Relaxed structures: Zr4AuAg

Films of Zr4AuAg with (110) faces were cut to different thicknesses. Each has the bulk's composition, and bare surfaces. The in-plane lattice was held at the bulk's, and all atoms relaxed.

Zr4AuAg (P4/mmm), relaxed in r2SCAN+D3(BJ):
{"group": "P4/mmm", "cell": {"a": 3.262, "c": 11.761}, "sites": [["Ag", "1a", 0, 0, 0], ["Au", "1d", 0.5, 0.5, 0.5], ["Zr", "2g", 0, 0, 0.3409], ["Zr", "2h", 0.5, 0.5, 0.1633]]}

The (110) surface of Zr4AuAg (P4/mmm), 4.6 Å film, relaxed in r2SCAN:
12
Lattice="11.8194 0 0 0 4.642 0 0 0 15.2962" pbc="T T F"
Au 5.91 0 6.298
Zr 4.304 2.321 6.546
Zr 7.515 2.321 6.546
Zr 2.173 0 6.662
Zr 9.646 0 6.662
Ag 0 2.321 6.782
Ag 0 0 8.514
Zr 2.173 2.321 8.634
Zr 9.646 2.321 8.634
Zr 4.304 0 8.75
Zr 7.515 0 8.75
Au 5.91 2.321 8.998

The (110) surface of Zr4AuAg (P4/mmm), 4.6 Å film, relaxed in PBEsol:
12
Lattice="11.6872 0 0 0 4.5925 0 0 0 15.2962" pbc="T T F"
Au 5.844 0 6.259
Zr 4.234 2.296 6.613
Zr 7.454 2.296 6.613
Zr 2.108 0 6.657
Zr 9.579 0 6.657
Ag 0 2.296 6.753
Ag 0 0 8.544
Zr 2.108 2.296 8.64
Zr 9.579 2.296 8.64
Zr 4.234 0 8.683
Zr 7.454 0 8.683
Au 5.844 2.296 9.038

The (110) surface of Zr4AuAg (P4/mmm), 4.6 Å film, relaxed in r2SCAN+D3(BJ):
12
Lattice="11.7612 0 0 0 4.6134 0 0 0 15.2962" pbc="T T F"
Au 5.881 0 6.297
Zr 4.277 2.307 6.535
Zr 7.485 2.307 6.535
Zr 2.156 0 6.655
Zr 9.606 0 6.655
Ag 0 2.307 6.768
Ag 0 0 8.528
Zr 2.156 2.307 8.641
Zr 9.606 2.307 8.641
Zr 4.277 0 8.762
Zr 7.485 0 8.762
Au 5.881 2.307 8.999

The (110) surface of Zr4AuAg (P4/mmm), 6.9 Å film, relaxed in r2SCAN:
18
Lattice="11.8194 0 0 0 4.642 0 0 0 17.5925" pbc="T T F"
Au 5.91 0 6.498
Zr 4.157 2.321 6.478
Zr 7.662 2.321 6.478
Zr 1.97 0 6.614
Zr 9.85 0 6.614
Ag 0 2.321 6.713
Ag 0 0 8.796
Zr 4.094 0 8.796
Zr 7.725 0 8.796
Zr 2.014 2.321 8.796
Au 5.91 2.321 8.796
Zr 9.806 2.321 8.796
Ag 0 2.321 10.88
Zr 1.97 0 10.979
Zr 9.85 0 10.979
Au 5.91 0 11.094
Zr 4.157 2.321 11.114
Zr 7.662 2.321 11.114

The (110) surface of Zr4AuAg (P4/mmm), 6.9 Å film, relaxed in PBEsol:
18
Lattice="11.6872 0 0 0 4.5925 0 0 0 17.5925" pbc="T T F"
Au 5.844 0 6.525
Zr 4.098 2.296 6.499
Zr 7.589 2.296 6.499
Zr 1.945 0 6.632
Zr 9.742 0 6.632
Ag 0 2.296 6.722
Ag 0 0 8.796
Zr 4.047 0 8.796
Zr 7.64 0 8.796
Zr 1.984 2.296 8.796
Au 5.844 2.296 8.796
Zr 9.703 2.296 8.796
Ag 0 2.296 10.871
Zr 1.945 0 10.96
Zr 9.742 0 10.96
Au 5.844 0 11.068
Zr 4.098 2.296 11.093
Zr 7.589 2.296 11.093

The (110) surface of Zr4AuAg (P4/mmm), 6.9 Å film, relaxed in r2SCAN+D3(BJ):
18
Lattice="11.7612 0 0 0 4.6134 0 0 0 17.5925" pbc="T T F"
Au 5.881 0 6.494
Zr 4.133 2.307 6.468
Zr 7.628 2.307 6.468
Zr 1.956 0 6.603
Zr 9.805 0 6.603
Ag 0 2.307 6.708
Ag 0 0 8.796
Zr 4.071 0 8.796
Zr 7.69 0 8.796
Zr 2.002 2.307 8.796
Au 5.881 2.307 8.796
Zr 9.759 2.307 8.796
Ag 0 2.307 10.885
Zr 1.956 0 10.989
Zr 9.805 0 10.989
Au 5.881 0 11.099
Zr 4.133 2.307 11.124
Zr 7.628 2.307 11.124

The (110) surface of Zr4AuAg (P4/mmm), 9.2 Å film, relaxed in r2SCAN+D3(BJ):
24
Lattice="11.7612 0 0 0 4.6134 0 0 0 19.8887" pbc="T T F"
Au 5.881 0 6.543
Zr 4.101 2.307 6.503
Zr 7.66 2.307 6.503
Zr 1.92 0 6.581
Zr 9.841 0 6.581
Ag 0 2.307 6.639
Ag 0 0 8.839
Zr 4.015 0 8.76
Zr 7.746 0 8.76
Zr 1.957 2.307 8.759
Au 5.881 2.307 8.813
Zr 9.804 2.307 8.759
Ag 0 2.307 11.05
Zr 1.957 0 11.13
Au 5.881 0 11.076
Zr 9.804 0 11.13
Zr 4.015 2.307 11.128
Zr 7.746 2.307 11.128
Ag 0 0 13.25
Zr 1.92 2.307 13.308
Au 5.881 2.307 13.345
Zr 9.841 2.307 13.308
Zr 4.101 0 13.386
Zr 7.66 0 13.386
